Relaxed structures: WMo3N4

Shear strain was applied to WMo3N4 between [11-20] and [1-100]. The strain is the decrease of the right angle between them, in hundredths of a radian. Only the atoms relaxed in the strained cells.

WMo3N4 (P-6m2), +1.12% shear strain between [11-20] and [1-100], relaxed in PBE (VASP):
{"group": "Pm", "cell": {"a": 2.849, "b": 11.458, "c": 2.863, "beta": 119.52}, "sites": [["Mo", "1a", 0.9999, 0, 0.9989], ["Mo", "2c", 0, 0.2476, 0.0004], ["N", "2c", 0.3333, 0.121, 0.6647], ["N", "2c", 0.6667, 0.3814, 0.3351], ["W", "1b", 0.0001, 0.5, 0.0008]]}

WMo3N4 (P-6m2), +2.25% shear strain between [11-20] and [1-100], relaxed in PBE (VASP):
{"group": "Pm", "cell": {"a": 2.835, "b": 11.458, "c": 2.863, "beta": 119.03}, "sites": [["Mo", "1a", 0.9998, 0, 0.9976], ["Mo", "2c", 0, 0.2476, 0.0007], ["N", "2c", 0.3333, 0.121, 0.6627], ["N", "2c", 0.6668, 0.3814, 0.3369], ["W", "1b", 0.0002, 0.5, 0.0017]]}

WMo3N4 (P-6m2), +3.38% shear strain between [11-20] and [1-100], relaxed in PBE (VASP):
{"group": "Pm", "cell": {"a": 2.821, "b": 11.458, "c": 2.864, "beta": 118.54}, "sites": [["Mo", "1a", 0.9995, 0, 0.9964], ["Mo", "2c", 0.9999, 0.2476, 0.0009], ["N", "2c", 0.3332, 0.121, 0.6606], ["N", "2c", 0.6669, 0.3814, 0.3389], ["W", "1b", 0.0004, 0.5, 0.0027]]}
